Monoclinic La3FeAu from first principles

The starting structure is a calculated one from the Alexandria database (agm005899145).

How was it computed?
Structure relaxed by r2SCAN in our DFT code. Also run on that structure: the hybrid HSE06 (our DFT code).

Computing times, on virtual CPUs of a shared AMD EPYC server
Method | k-points | One run
r2SCAN (our DFT code) | 9×9×4 | 4 min on 16 CPUs
r2SCAN+rVV10 (our DFT code) | 9×9×4 | 2.9 min on 6 CPUs
HSE06 (our DFT code) | 9×9×4 | 4.8 min on 16 CPUs
HISS (our DFT code) | 9×9×4 | 5.2 min on 16 CPUs
PBEsol+DMFT (w2dynamics) | 10×10×4 | not given
One run is the wall time to compute the 10-atom cell from scratch, at fixed geometry with those k-points, plus any analysis of its bands, orbitals and charges, which differs between methods. DMFT's k-points and times are for primitive cells, which can have fewer atoms, and one run covers its bands and all the iterations of its loop.

r2SCAN tends to overstate a metal's moments. HSE06 tends to make a metal's bands too wide and its moments too large, so a GGA is often nearer to measurement. The density of states is a broadened average over interpolated bands, and can be 20% or more from the value at the Fermi level itself. Bulk La3FeAu was computed with parallel spins. At its relaxed geometry under PBEsol, one antiparallel start ends within 15 meV per magnetic atom, so the true order is left open. That test may not hold for r2SCAN, which finds much larger moments.

Where are the atoms?
The crystal is monoclinic (C2/m). Its primitive cell in JSON:
{"lattice_angstrom": [[0.0, -4.0431, 0.0], [-8.3084, 2.0215, 0.1661], [0.5972, 0.0, -8.6658]], "species": ["Fe", "Fe", "La", "La", "La", "La", "La", "La", "Au", "Au"], "fractional": [[0.7782, 0.5564, 0.9545], [0.2218, 0.4436, 0.0455], [0.9434, 0.8868, 0.6838], [0.0566, 0.1132, 0.3162], [0.7643, 0.5286, 0.311], [0.2357, 0.4714, 0.689], [0.6015, 0.2029, 0.9477], [0.3985, 0.7971, 0.0523], [0.5912, 0.1824, 0.5801], [0.4088, 0.8176, 0.4199]]}

What does the calculation predict?
Property | Method and value
Formation energy (eV/atom) | r2SCAN gives −0.267
Spin moment per atom (μB) | r2SCAN gives 0.46, HSE06 gives 0.45
Volume per atom (Å³) | r2SCAN gives 29.07
Density of states at E_F (states/eV per atom) | r2SCAN gives 0.91, HSE06 gives 0.72

It has no band gap in r2SCAN, and the states at the Fermi level are mainly La d. It has none in HSE06 or HISS either. PBEsol in our DFT code disagrees on the spin moment per atom, giving 0.11 μB. Local-orbital WC in the program SIESTA disagrees on the density of states at E_F, giving 1.30 states/eV per atom. PBEsol in the program GPAW has no result, as it didn't converge within the allowed steps. Dynamical mean-field theory (PBEsol+DMFT in w2dynamics; U = 6.6 eV and J = 0.82 eV on Fe d; no 4f states) describes the paramagnet at 600 K. Such results depend on U and J. The paramagnet is a metal whose quasiparticles are damped, so its mass enhancement is rough. It has a mass enhancement of 1.9 and unscreened d moments of up to 1.3 μB.

What is known of its stability?
At 0 K, PBEsol in our DFT code finds a vibration that is very soft or unstable.